Relaxed structures: CuF2

A uniaxial stress strained CuF2 along [001]. Positive strain is tensile. The atoms and the rest of the lattice relaxed, so that the only stress is the imposed one.

CuF2 (P21/c), -1.5% uniaxial strain along [001], spin-polarized, not the ground state, relaxed in PBE (Quantum ESPRESSO) (doubtful):
{"group": "P2_1/c", "cell": {"a": 3.359, "b": 4.644, "c": 5.328, "beta": 119.98}, "sites": [["Cu", "2b", 0.5, 0, 0], ["F", "4e", 0.2432, 0.6957, 0.7113]]}

CuF2 (P21/c), -3% uniaxial strain along [001], spin-polarized, not the ground state, relaxed in PBE (Quantum ESPRESSO) (doubtful):
{"group": "P2_1/c", "cell": {"a": 3.383, "b": 4.678, "c": 5.247, "beta": 119.56}, "sites": [["Cu", "2b", 0.5, 0, 0], ["F", "4e", 0.2492, 0.6909, 0.7174]]}

CuF2 (P21/c), -4.5% uniaxial strain along [001], spin-polarized, not the ground state, relaxed in PBE (Quantum ESPRESSO) (doubtful):
{"group": "P2_1/c", "cell": {"a": 3.377, "b": 4.712, "c": 5.166, "beta": 119.46}, "sites": [["Cu", "2b", 0.5, 0, 0], ["F", "4e", 0.2513, 0.6856, 0.7232]]}

CuF2 (P21/c), -4.5% uniaxial strain along [001], other dimensions held, spin-polarized, not the ground state, relaxed in PBE (Quantum ESPRESSO) (doubtful):
{"group": "P2_1/c", "cell": {"a": 3.309, "b": 4.614, "c": 5.166, "beta": 119.1}, "sites": [["Cu", "2b", 0.5, 0, 0], ["F", "4e", 0.2423, 0.6796, 0.7266]]}
